Relaxed structures: Au6Sn3Bi

Films of Au6Sn3Bi were cut with (010) or (100) faces. Each has the bulk's composition, and bare surfaces. Indices refer to the conventional cell of the ordered crystal (Cmc21). The in-plane lattice was held at the bulk's, and all atoms relaxed.

Au6Sn3Bi (Cmc21), relaxed in r2SCAN:
{"group": "Cmc2_1", "cell": {"a": 9.487, "b": 10.814, "c": 8.953}, "sites": [["Au", "4a", 0, 0.0461, 0.0029], ["Au", "4a", 0, 0.2475, 0.8038], ["Au", "8b", 0.1709, 0.4556, 0.8607], ["Au", "8b", 0.2331, 0.2935, 0.4391], ["Bi", "4a", 0, 0.1558, 0.2903], ["Sn", "4a", 0, 0.4159, 0.5701], ["Sn", "8b", 0.1972, 0.1036, 0.6474]]}

The (010) surface of Au6Sn3Bi (Cmc21), 10.8 Å film, relaxed in PBEsol:
40
Lattice="9.2538 0 0 0 8.9534 0 0 0 22.7595" pbc="T T F"
Au 3.195 3.25 6.771
Au 6.059 3.25 6.771
Sn 4.627 0.831 7.023
Sn 2.258 5.703 7.238
Sn 6.996 5.703 7.238
Au 2.425 8.428 7.812
Au 6.829 8.428 7.812
Bi 0 3.313 8.117
Au 0 6.873 8.234
Au 0 0.563 9.06
Au 4.627 2.858 9.101
Bi 4.627 6.183 9.388
Au 2.264 4.233 9.768
Au 6.99 4.233 9.768
Sn 2.614 1.278 10.013
Sn 6.64 1.278 10.013
Au 1.925 7.385 10.477
Au 7.329 7.385 10.477
Sn 0 5.35 10.806
Au 4.627 8.579 11.13
Au 4.627 4.102 11.629
Sn 0 0.873 11.953
Au 1.925 2.909 12.283
Au 7.329 2.909 12.283
Sn 2.614 5.755 12.746
Sn 6.64 5.755 12.746
Au 2.264 8.71 12.991
Au 6.99 8.71 12.991
Bi 4.627 1.706 13.371
Au 0 5.04 13.699
Au 4.627 7.335 13.659
Au 0 2.397 14.526
Bi 0 7.79 14.642
Au 2.425 3.951 14.948
Au 6.829 3.951 14.948
Sn 2.258 1.227 15.522
Sn 6.996 1.227 15.522
Sn 4.627 5.308 15.736
Au 3.195 7.726 15.988
Au 6.059 7.726 15.988

The (010) surface of Au6Sn3Bi (Cmc21), 10.8 Å film, relaxed in r2SCAN:
40
Lattice="9.4878 0 0 0 8.9532 0 0 0 22.7595" pbc="T T F"
Au 3.361 3.325 6.6
Au 6.127 3.325 6.6
Sn 4.744 0.829 6.976
Sn 2.297 5.701 7.128
Sn 7.191 5.701 7.128
Au 0 7.003 7.791
Au 2.535 8.393 7.78
Au 6.953 8.393 7.78
Bi 0 3.019 8.244
Au 4.744 2.837 9.041
Au 0 0.331 9.426
Bi 4.744 6.076 9.366
Au 2.218 4.244 9.567
Au 7.27 4.244 9.567
Sn 2.697 1.257 9.976
Sn 6.791 1.257 9.976
Sn 0 5.682 10.536
Au 2.121 7.459 10.6
Au 7.366 7.459 10.6
Au 4.744 8.57 11.15
Au 4.744 4.093 11.609
Sn 0 1.205 12.224
Au 2.121 2.982 12.159
Au 7.366 2.982 12.159
Sn 2.697 5.733 12.784
Sn 6.791 5.733 12.784
Au 2.218 8.721 13.193
Au 7.27 8.721 13.193
Au 0 4.808 13.334
Bi 4.744 1.6 13.393
Au 4.744 7.313 13.719
Bi 0 7.496 14.515
Au 0 2.527 14.968
Au 2.535 3.916 14.979
Au 6.953 3.916 14.979
Sn 2.297 1.224 15.631
Sn 7.191 1.224 15.631
Sn 4.744 5.305 15.783
Au 3.361 7.801 16.159
Au 6.127 7.801 16.159

The (100) surface of Au6Sn3Bi (Cmc21), 9.3 Å film, relaxed in PBEsol:
40
Lattice="8.9534 0 0 0 10.7487 0 0 0 21.9915" pbc="T T F"
Sn 6.706 3.659 6.943
Sn 2.229 7.089 6.943
Bi 1.898 3.798 7.471
Bi 6.374 6.951 7.471
Au 8.581 5.25 8.288
Au 4.104 5.499 8.288
Au 4.574 2.745 8.449
Au 0.097 8.004 8.449
Au 2.163 1.228 8.691
Au 7.148 1.522 8.727
Au 2.671 9.227 8.727
Au 6.64 9.52 8.691
Sn 4.602 0.275 9.764
Sn 0.125 10.473 9.764
Au 0.247 3.089 10.039
Au 4.724 7.66 10.039
Sn 6.485 3.968 10.213
Sn 2.009 6.781 10.213
Au 2.912 4.022 10.417
Au 7.388 6.727 10.417
Au 7.388 1.352 11.575
Au 2.912 9.396 11.575
Sn 2.009 1.406 11.779
Sn 6.485 9.342 11.779
Au 4.724 2.286 11.952
Au 0.247 8.463 11.952
Sn 0.125 5.099 12.228
Sn 4.602 5.65 12.228
Au 2.671 3.853 13.265
Au 6.64 4.146 13.301
Au 2.163 6.603 13.301
Au 7.148 6.896 13.265
Au 0.097 2.629 13.542
Au 4.574 8.119 13.542
Au 4.104 0.125 13.703
Au 8.581 10.624 13.703
Bi 6.374 1.577 14.52
Bi 1.898 9.172 14.52
Sn 2.229 1.715 15.048
Sn 6.706 9.034 15.048
